Relaxed structures: ZrAg

In ZrAg, every Ag atom was replaced by Li or Tl. Each began in the structure of ZrAg, and the atoms and the lattice relaxed within its symmetry.

ZrLi (P4/nmm), relaxed in r2SCAN (VASP):
{"group": "P4/nmm", "origin": 2, "cell": {"a": 3.137, "c": 8.843}, "sites": [["Li", "2c", 0.25, 0.25, 0.3925], ["Zr", "2c", 0.25, 0.25, 0.8803]]}

ZrTl (P4/nmm), relaxed in r2SCAN (VASP):
{"group": "P4/nmm", "origin": 2, "cell": {"a": 3.929, "c": 6.17}, "sites": [["Tl", "2c", 0.25, 0.25, 0.3695], ["Zr", "2c", 0.25, 0.25, 0.8777]]}

ZrTl (P4/nmm), relaxed in PBEsol (GPAW):
{"group": "P4/nmm", "origin": 2, "cell": {"a": 3.858, "c": 6.134}, "sites": [["Tl", "2c", 0.25, 0.25, 0.3693], ["Zr", "2c", 0.25, 0.25, 0.8788]]}

ZrTl (P4/nmm), held on the lattice of ZrAg, relaxed in r2SCAN (VASP):
{"group": "P4/nmm", "origin": 2, "cell": {"a": 3.481, "c": 6.603}, "sites": [["Tl", "2c", 0.25, 0.25, 0.3688], ["Zr", "2c", 0.25, 0.25, 0.8859]]}

ZrTl (P4/nmm), held on the lattice of ZrAg, relaxed in PBEsol (GPAW):
{"group": "P4/nmm", "origin": 2, "cell": {"a": 3.444, "c": 6.513}, "sites": [["Tl", "2c", 0.25, 0.25, 0.3683], ["Zr", "2c", 0.25, 0.25, 0.8878]]}
